Relaxed structures: Ba2BiTaO6

In Ba2BiTaO6, one O atom in 24 was replaced by P or Cl. All runs used one cell of 40 atoms, in which the atoms and the lattice relaxed.

P substituting for O in Ba2BiTaO6 (R-3), 1 in 24, relaxed in r2SCAN:
40
Lattice="-0.0056 7.0518 4.9402 -6.175 -3.7287 5.2414 5.9153 -3.5833 5.0176" pbc="T T T"
Ta -0.026 3.523 2.52
Ta 2.911 -1.828 2.571
Ba -0.103 -0.061 3.731
O -1.326 2.408 3.838
O -3.106 -0.34 3.851
O 2.755 -0.329 3.858
Bi 2.915 1.723 5.021
Bi -0.043 6.903 5.11
O 1.015 1.079 5.964
O -0.095 -1.45 6.072
Ba 2.924 -1.837 6.231
Ba -0.105 3.494 6.216
O 4.139 -4.348 6.332
Ba -3.059 -1.81 6.352
O -1.802 0.715 6.447
O 2.902 3.49 6.503
O -2.138 -4.658 6.591
O -6.086 -1.806 6.61
O 4.255 0.547 6.601
O 1.236 5.781 6.621
Ta 0.012 0.097 7.291
Ta -3.063 5.162 7.549
O 1.605 -0.508 8.144
O -0.145 1.722 8.419
O -1.394 4.523 8.45
Ba -3.07 1.531 8.782
O 5.675 1.495 8.814
Ba 2.904 1.728 8.794
O -4.17 4.121 8.759
O -1.719 -6.291 8.902
O -4.659 -0.864 8.868
O 1.655 4.147 8.944
P -1.184 -1.272 9.04
Ba -0.101 -4.121 9.062
Bi -0.089 3.48 9.941
Bi 2.847 -1.823 9.98
O 2.993 0.067 11.269
O 1.282 2.26 11.613
O 0.931 -2.784 11.702
Ba -0.178 -0.196 11.764

P substituting for O in Ba2BiTaO6 (R-3), 1 in 24, relaxed in PBEsol:
40
Lattice="-0.0053 7.0319 4.9294 -6.0896 -3.6773 5.1713 5.8851 -3.5622 4.9912" pbc="T T T"
Ta -0.014 3.512 2.509
Ta 2.896 -1.818 2.559
Ba -0.104 -0.066 3.701
O 2.737 -0.312 3.844
O -1.249 2.413 3.802
O -3.113 -0.348 3.861
Bi 2.919 1.725 4.987
Bi -0.012 6.91 5.084
O 0.981 1.121 5.875
O -0.072 -1.428 6.012
Ba 2.925 -1.807 6.174
Ba -0.114 3.502 6.186
O 4.069 -4.315 6.312
Ba -2.998 -1.777 6.324
O -1.795 0.712 6.42
O -2.094 -4.556 6.493
O -5.953 -1.754 6.506
O 2.915 3.489 6.49
O 4.238 0.545 6.554
O 1.209 5.747 6.624
Ta 0.029 0.131 7.226
Ta -3.035 5.163 7.515
O 1.648 -0.466 8.064
O -0.12 1.755 8.348
O -1.379 4.515 8.408
O -4.509 -0.776 8.726
Ba -3.004 1.559 8.703
Ba 2.914 1.746 8.743
O -4.15 4.088 8.745
O -1.622 -6.2 8.811
O 5.658 1.516 8.752
O 1.71 4.139 8.927
Ba -0.053 -4.068 9.002
P -1.075 -1.235 8.99
Bi 2.814 -1.799 9.919
Bi -0.071 3.47 9.922
O 2.966 0.08 11.213
O 0.984 -2.685 11.563
O 1.233 2.25 11.593
Ba -0.132 -0.173 11.705

P substituting for O in Ba2BiTaO6 (R-3), 1 in 24, relaxed in r2SCAN+rVV10:
40
Lattice="-0.0055 7.0362 4.9327 -6.1267 -3.6968 5.1996 5.8913 -3.5648 4.9951" pbc="T T T"
Ta -0.03 3.507 2.513
Ta 2.898 -1.823 2.562
Ba -0.104 -0.046 3.716
O -3.068 -0.313 3.823
O 2.762 -0.315 3.848
O -1.305 2.434 3.834
Bi -0.078 -3.556 4.995
Bi 2.908 1.712 5.006
Bi -0.023 6.905 5.091
O 1.004 1.099 5.924
O -0.08 -1.433 6.042
Ba 2.917 -1.839 6.21
Ba -0.106 3.499 6.201
O 4.121 -4.351 6.287
Ba -3.047 -1.787 6.342
O -1.788 0.737 6.424
O -2.097 -4.613 6.539
O 2.878 3.498 6.469
O -6.078 -1.8 6.559
O 4.23 0.563 6.575
O 1.233 5.787 6.611
Ta 0.021 0.113 7.264
Ta -3.035 5.167 7.527
O 1.63 -0.483 8.097
O -0.117 1.738 8.393
O -1.384 4.516 8.417
O -1.686 -6.26 8.839
O -4.594 -0.866 8.77
Ba -3.049 1.549 8.754
O 5.702 1.507 8.757
Ba 2.904 1.742 8.765
O -4.155 4.144 8.755
O 1.661 4.156 8.914
Ba -0.089 -4.08 9.012
P -1.15 -1.242 9.002
Bi 2.819 -1.802 9.94
O 2.945 0.074 11.242
O 0.956 -2.78 11.589
O 1.278 2.293 11.573
Ba -0.144 -0.168 11.704

P substituting for O in Ba2BiTaO6 (R-3), 1 in 24, relaxed in HSE06:
40
Lattice="-0.0255 7.0386 4.9247 -6.2047 -3.7382 5.2734 5.9134 -3.5979 5.0086" pbc="T T T"
Ta -0.034 3.536 2.527
Ta 2.904 -1.811 2.555
Ba -0.122 -0.08 3.735
O 2.7 -0.342 3.849
O -1.361 2.346 3.82
O -3.13 -0.434 3.906
Bi 2.887 1.742 5.001
Bi -0.081 6.845 5.123
O 1.037 1.051 5.99
O -0.155 -1.438 6.057
Ba 2.931 -1.807 6.203
Ba -0.117 3.457 6.204
Ba -3.021 -1.86 6.327
O 4.128 -4.302 6.354
O -1.81 0.736 6.467
O 2.876 3.501 6.451
O -2.244 -4.61 6.594
O -6.078 -1.742 6.624
O 4.246 0.559 6.631
O 1.163 5.757 6.606
Ta -0.004 0.076 7.284
Ta -3.099 5.118 7.539
O 1.562 -0.566 8.146
O -0.148 1.689 8.439
O -1.398 4.469 8.417
O -4.164 4.009 8.694
Ba -3.098 1.476 8.802
Ba 2.87 1.693 8.769
O -1.755 -6.263 8.878
O 5.585 1.452 8.896
O 1.63 4.109 8.926
P -1.218 -1.328 9.036
O -4.733 -0.858 8.96
Ba -0.094 -4.166 9.07
Bi -0.108 3.451 9.882
Bi 2.854 -1.83 9.985
O 3.028 0.071 11.167
O 1.243 2.18 11.627
O 0.88 -2.714 11.839
Ba -0.236 -0.233 11.778

Cl substituting for O in Ba2BiTaO6 (R-3), 1 in 24, relaxed in r2SCAN:
40
Lattice="-0.03 7.0667 4.888 -6.1483 -3.714 5.1883 6.0851 -3.7085 5.1062" pbc="T T T"
Ta 3.01 -1.836 2.595
O -1.138 2.332 3.37
Ba -0.148 -0.161 3.678
O -0.18 4.997 3.679
O -1.531 -2.697 3.76
O 2.67 -0.37 3.868
O -3.357 -0.558 4.069
Bi 2.71 1.706 5.084
Bi -5.975 -3.74 5.304
O 0.662 1.338 5.745
O 0.181 -1.439 6.122
Ba -0.253 3.677 6.24
O -5.63 -1.792 6.34
Ba 3.095 -1.816 6.313
Ba -2.973 -1.917 6.409
O -3.037 3.562 6.35
O 1.325 5.882 6.412
O -4.663 0.93 6.618
O 4.136 -4.595 6.7
O -1.981 -4.544 6.672
O -1.791 0.422 6.726
Ta 0.123 0.198 7.182
Ta -6.1 -0.244 7.625
Ta -3.186 5.15 7.562
O 1.899 -0.129 7.831
O -0.144 1.652 8.536
O -4.344 -0.908 8.696
O 1.607 4.091 8.695
Ba -3.021 1.513 8.835
O -4.431 3.888 8.819
O -1.688 -6.308 8.873
Cl -0.927 -1.316 9.002
Ba 3.076 1.754 8.988
Ba -0.003 -4.165 9.098
Bi -0.041 3.432 9.923
Bi 2.862 -2.101 10.223
O -1.31 -3.35 11.484
O -3.135 -0.107 11.477
O 1.306 1.985 11.746
Ba -0.031 -0.413 11.762

Cl substituting for O in Ba2BiTaO6 (R-3), 1 in 24, relaxed in PBEsol:
40
Lattice="-0.0447 7.0252 4.8511 -6.0334 -3.6376 5.0892 6.0324 -3.6835 5.0443" pbc="T T T"
O 1.453 -1.093 1.531
Ta 2.996 -1.844 2.581
O -1.172 2.315 3.412
Ba -0.09 -0.1 3.66
O -0.125 4.931 3.825
O -3.154 -0.483 3.988
O 2.689 -0.488 3.964
Bi 2.708 1.687 5.081
O 0.651 1.359 5.837
O 0.136 -1.43 6.016
O -5.66 -1.62 6.195
Ba -0.206 3.698 6.185
Ba -2.954 -1.878 6.303
Ba 3.062 -1.868 6.294
O 4.6 0.54 6.459
O 1.47 -4.689 6.636
O 4.292 -4.466 6.561
O -1.762 -4.402 6.692
O -1.813 0.431 6.715
Ta 0.088 0.142 7.189
Ta -3.078 5.179 7.423
Ta -6.028 -0.144 7.518
O 1.839 -0.29 7.857
O -1.588 4.279 8.411
O -4.291 -0.916 8.521
O 1.622 3.941 8.451
O -4.423 4.046 8.483
O -0.191 1.39 8.736
Ba -3.049 1.542 8.731
Cl -0.949 -1.491 8.835
Ba 3.098 1.661 8.822
Ba 0.106 -4.168 8.89
Bi -0.008 3.372 9.872
Bi -6 3.342 9.994
Bi 2.902 -2.024 10.057
O -2.925 0.052 11.147
O 2.988 0.086 11.063
Ba 0.004 -0.185 11.378
O 1.34 -2.616 11.582
O -1.599 0.677 13.56

Cl substituting for O in Ba2BiTaO6 (R-3), 1 in 24, relaxed in r2SCAN+rVV10:
40
Lattice="-0.0585 7.0519 4.8562 -6.0838 -3.6399 5.0947 6.0758 -3.6979 5.0334" pbc="T T T"
Ta -3.079 -1.854 2.61
Ta 3.01 -1.838 2.569
O -1.168 2.336 3.4
Ba -0.108 -0.108 3.632
O -0.216 4.989 3.671
O 2.639 -0.381 3.818
O -3.174 -0.508 4.027
Bi 2.691 1.69 5.099
Bi -5.962 -3.672 5.166
O 0.627 1.384 5.78
O 0.125 -1.399 6.038
Ba -0.273 3.712 6.131
O 4.76 0.309 6.219
O 1.416 5.883 6.246
Ba 3.068 -1.875 6.267
O -5.592 -1.748 6.286
Ba -2.942 -1.887 6.355
O -4.684 1.001 6.507
O -1.8 -4.474 6.624
O 4.293 -4.548 6.59
O 1.483 -4.751 6.675
O -1.804 0.492 6.729
Ta 0.098 0.19 7.163
Ta -6.072 -0.166 7.508
O 1.891 -0.164 7.748
O 1.556 4.059 8.473
O -1.632 4.253 8.465
O -4.326 -0.859 8.613
O -4.481 4.048 8.575
O -0.126 1.472 8.709
O -1.653 -6.25 8.795
Ba -3.063 1.576 8.77
Cl -0.964 -1.414 8.86
Ba 3.047 1.749 8.883
Ba 0.089 -4.133 8.968
Bi -0.051 3.413 9.854
Bi 2.901 -2.039 10.065
O 2.941 0.035 11.135
O -2.953 -0.017 11.263
Ba -0.009 -0.183 11.442

Cl substituting for O in Ba2BiTaO6 (R-3), 1 in 24, relaxed in HSE06:
40
Lattice="-0.03 7.0524 4.8684 -6.1724 -3.7536 5.2353 6.0924 -3.7384 5.1398" pbc="T T T"
Ta 3 -1.828 2.601
O -1.121 2.283 3.303
O -0.192 4.954 3.645
Ba -0.172 -0.189 3.709
O -1.502 -2.681 3.821
O 2.645 -0.394 3.879
O -3.408 -0.619 4.11
Bi 2.696 1.732 5.066
Bi -3.239 1.56 5.165
Bi -5.961 -3.767 5.381
O 0.675 1.327 5.742
O 0.221 -1.442 6.158
Ba -0.266 3.661 6.249
O -5.603 -1.845 6.348
Ba 3.089 -1.775 6.328
O 2.908 3.59 6.281
Ba -2.967 -1.942 6.433
O 1.247 5.871 6.442
O -3.026 3.445 6.461
O -4.647 0.866 6.648
O 4.063 -4.681 6.75
O -2.085 -4.58 6.689
O -1.777 0.381 6.731
Ta 0.136 0.193 7.19
Ta -3.218 5.089 7.584
Ta -6.114 -0.311 7.654
O 1.91 -0.089 7.852
O -0.175 1.677 8.503
O -4.353 -0.961 8.722
O 1.606 4.05 8.739
Ba -3.008 1.459 8.84
O -1.72 -6.347 8.881
O -4.421 3.772 8.906
Ba 3.109 1.772 9.002
Cl -0.888 -1.321 9.051
Ba -0.019 -4.219 9.169
Bi -0.042 3.403 9.901
O -1.282 -3.45 11.521
Ba -0.016 -0.545 11.864
O 1.254 1.801 11.852
